Crystal record: V2CrN (P63/mmc)

This crystal was built from Ti2CrN (P63/mmc; itself made from Ti2AlN by substitution) by replacing Ti by V.

How was it computed?
The geometry is from r2SCAN (our DFT code, 500 eV cutoff) under symmetry constraints. Single-point runs followed with the hybrid HSE06 (our DFT code). Values from PBEsol (our DFT code) and the machine-learned potential PET-OMat-S follow a separate relaxation.

Computing times, on virtual CPUs of a shared AMD EPYC server
Method | k-points | One run
r2SCAN (our DFT code) | 14×14×3 | 33 s on 1 CPU
r2SCAN (VASP) | 14×14×3 | not given
PBEsol (our DFT code) | 14×14×3 | 17 s on 1 CPU
r2SCAN (our DFT code, second run) | 14×14×3 | 20 s on 1 CPU
HSE06 (our DFT code) | 11×11×3 | 35 s on 4 CPUs
RPA@PBEsol (VASP) | n/a | not given
PET-OMat-S | n/a | under 1 s on 1 CPU
PBEsol+DMFT (w2dynamics) | 16×16×4 | not given
One run is the wall time to compute the 8-atom cell from scratch, at fixed geometry with those k-points, plus any analysis of its bands, orbitals and charges, which differs between methods. The RPA's time for a cell covers about twenty starts of its program, on the primitive cell and several k-meshes, which count as one run. DMFT's k-points and times are for primitive cells, which can have fewer atoms, and one run covers its bands and all the iterations of its loop.

A machine-learned potential finds that this structure, once disturbed, distorts and gains at least 40 meV per atom. The properties listed below are for a state with no moment on Cr. HSE06 tends to make a metal's bands too wide and its moments too large, so a GGA is often nearer to measurement. The density of states is a broadened average over interpolated bands, and can be 20% or more from the value at the Fermi level itself. A review of the runs doubts the formation energy, density of states and volume per atom from r2SCAN (our DFT code), r2SCAN (our DFT code, second run) and HSE06 (our DFT code), as a missing or small moment may come from starting with too little spin, or none.

What does the calculation predict?
Method | Formation energy (eV/atom) | Volume per atom (Å³) | Density of states at E_F (states/eV per atom)
r2SCAN | −0.481 | 10.81 | 0.98
HSE06 | n/a | n/a | 0.67
PBEsol | −0.572 | 10.66 | 1.06
PET-OMat-S | −0.497 | 11.17 | n/a

It has no band gap in r2SCAN, and the states at the Fermi level are mainly Cr d and V d. It has none in HSE06 either. Dynamical mean-field theory (PBEsol+DMFT in w2dynamics; U = 5.7 eV and J = 0.7 eV on Cr d; U = 5.8 eV and J = 0.64 eV on V d; a static U of 6 eV on N p) describes the paramagnet at 600 K. Such results depend on U and J, and some true Mott insulators stay metals. The paramagnet is a metal whose quasiparticles are damped, so its mass enhancement is rough. It has a mass enhancement of 1.7 and unscreened d moments of up to 1.2 μB.

What is known of its stability?
At 0 K, PET-OMat-S finds it unstable, with imaginary vibration at the zone centre (down to 111i cm⁻¹). The RPA's numerical error is about 5 meV per atom in a crystal with a clear gap and 15 in one without (40 in a magnetic metal), or at times three times that, so it doesn't resolve smaller differences. Its formation energies count from magnetic elements whose own energies can be 0.1 to 0.2 eV per atom off. In RPA@PBEsol (VASP), at the r2SCAN geometry and so with some strain energy, this crystal's formation energy from the elements is −0.484 eV/atom.

Where are the atoms?
{"space_group": "P63/mmc (No. 194)", "abc_angstrom": [2.79, 2.79, 12.828], "angles": [90, 90, 120], "sites": [["N", "2a", 0, 0, 0], ["V", "4f", 0.3333, 0.6667, 0.091], ["Cr", "2d", 0.6667, 0.3333, 0.25]]}